Computed properties of CaAuHg3 (I4mm)

CaAuHg3 was modelled from CaAuZn3 (I4mm) by replacing Zn by Hg.

Method
Structure relaxed by PBEsol in a DFT program. Relaxed separately: the hybrid HSE06, the machine-learned potential PET-OMat-S and r2SCAN.

Computing times, on virtual CPUs of a shared AMD EPYC server
Method | k-points | One run
PBEsol | 10×10×10 | 76 s on 1 CPU
r2SCAN | 10×10×10 | 70 s on 1 CPU
HSE06 | 8×8×8 | 68 s on 8 CPUs
PET-OMat-S | n/a | under 1 s on 1 CPU
One run is the wall time to compute the 5-atom cell from scratch, at fixed geometry with those k-points, plus any analysis of its bands, orbitals and charges, which differs between methods.

HSE06 tends to make a metal's bands too wide and its moments too large, so a GGA is often nearer to measurement. The density of states is a broadened average over interpolated bands, and can be 20% or more from the value at the Fermi level itself.

Properties
Property | Method and value
Formation energy (eV/atom) | PBEsol gives −0.355, HSE06 gives −0.337, PET-OMat-S gives −0.305, r2SCAN gives −0.341
Volume per atom (Å³) | PBEsol gives 23.83, HSE06 gives 25.15, PET-OMat-S gives 25.95, r2SCAN gives 24.76
Bulk modulus (GPa) | PET-OMat-S gives 40
Density of states at E_F (states/eV per atom) | PBEsol gives 0.43, HSE06 gives 0.39, r2SCAN gives 0.42
Highest phonon at Γ (cm⁻¹) | PBEsol gives 143, HSE06 gives 133, PET-OMat-S gives 147, r2SCAN gives 136

It has no band gap in PBEsol. It has none in HSE06 either.

Stability
At 0 K, PBEsol finds almost no stiffness against one strain.

Structure
The crystal is tetragonal, I4mm (No. 107), with a = 4.219 Å, c = 13.390 Å. Its sites are Ca 2a (0, 0, 0.0190); Hg 2a (0, 0, 0.3961), 4b (0, 1/2, 0.2421); Au 2a (0, 0, 0.5962).